Tetragonal MgLaSn from first principles

The starting structure is a calculated one from the Alexandria database (agm003598736).

Structure relaxed by r2SCAN in our DFT code. Relaxed separately: PBEsol (our DFT code).

Computing times, on virtual CPUs of a shared AMD EPYC server
Method | k-points | One run
r2SCAN (our DFT code) | 8×8×5 | 42 s on 1 CPU
PBEsol (our DFT code) | 8×8×5 | 21 s on 1 CPU
rSCAN (VASP) | 8×8×5 | not given
r2SCAN-L (VASP) | 8×8×5 | not given
HSE06 (our DFT code) | 7×7×4 | 56 s on 4 CPUs
HISS+SOC (our DFT code) | 7×7×4 | 3.1 min on 12 CPUs
One run is the wall time to compute the 6-atom cell from scratch, at fixed geometry with those k-points, plus any analysis of its bands, orbitals and charges, which differs between methods.

The plasma energy is the unscreened one, from the bands' slopes on the Fermi surface, which was sampled on a fine grid of its own, and not on the k-mesh. It is not the plasmon's energy, which is shifted by transitions between bands. Among metals that have been measured, Drude fits to optical data mostly come within 10% of such values for simple and noble metals. They are up to about 40% lower for transition metals and their compounds, and lower still for strongly correlated ones. The mean over directions is a root mean square. The resistivity is only the part that phonons cause in a perfect, ordered crystal, by the Boltzmann equation with harmonic phonons and no thermal expansion. In tests, half of 74 compounds measured 1.1 to 2 times r2SCAN's value, or 1.2 to 2.1 times PBEsol's, in part from their defects. A quarter measured more, carbides often several times as much, and a few about a third less than was computed. The mean over directions is the inverse of the mean conductivity, and is near a polycrystal's value.

The crystal is tetragonal (P4/nmm). Its primitive cell in extended XYZ format, in Å:
6
Lattice="4.6537 0 0 0 4.6537 0 0 0 7.892" pbc="T T T"
Mg 0 0 0
Mg 2.327 2.327 0
Sn 2.327 0 6.024
Sn 0 2.327 1.868
La 2.327 0 2.694
La 0 2.327 5.198

At 0 K, r2SCAN finds no imaginary vibration in a supercell of 108 atoms.

Method | Formation energy (eV/atom) | Volume per atom (Å³) | Resistivity from phonons at 300 K (mean over directions), in μΩ cm | Drude plasma energy (mean over directions), in eV
r2SCAN | −0.666 | 28.49 | 89.6 | 2.58
PBEsol | −0.608 | 27.50 | 66.5 | 2.63

It has no band gap in r2SCAN, and the states at the Fermi level are mainly La d. It has none in HSE06 or HISS+SOC either.